Computed properties of Nb3MoO8 (C222)

Nb3MoO8 was derived from Nb3TiO8 (C222; itself made from NbO2 by substitution) by replacing Ti by Mo.

We optimised the atoms and lattice with plane-wave PBEsol in VASP, keeping the symmetry. For comparison we relaxed it with the machine-learned potential SevenNet-0.

Computing times, on virtual CPUs of a shared server
Method | k-points | One run
PBEsol (VASP) | 7×7×6 | 3.9 min on 4 CPUs
SevenNet-0 | n/a | under 1 s on 1 CPU
One run is the wall time to compute the 12-atom cell from scratch, at fixed geometry with those k-points, plus any analysis of its bands, orbitals and charges, which differs between methods.

The density of states is a broadened average over interpolated bands, and can be 20% or more from the value at the Fermi level itself.

data_Nb3MoO8
_symmetry_space_group_name_H-M 'C222'
_symmetry_Int_Tables_number 21
_cell_length_a 5.649
_cell_length_b 8.574
_cell_length_c 5.663
_cell_angle_alpha 90
_cell_angle_beta 90
_cell_angle_gamma 90
loop_
_atom_site_label
_atom_site_fract_x
_atom_site_fract_y
_atom_site_fract_z
O1 0 0.247 0
O2 0.2491 0.0045 0.7471
O3 0 0.2383 0.5
Mo1 0 0.5 0
Nb1 0.25 0.75 0.2359
Nb2 0 0 0.5

At 0 K, SevenNet-0 finds it unstable against strain.

Property | Method and value
Formation energy (eV/atom) | PBEsol gives −2.493
Volume per atom (Å³) | PBEsol gives 11.43, SevenNet-0 gives 13.60
Density of states within 0.4 eV of E_F (states/eV per atom) | PBEsol gives 0.17

It has no band gap in PBEsol, and the states at the Fermi level are mainly Nb d, Mo d and O p.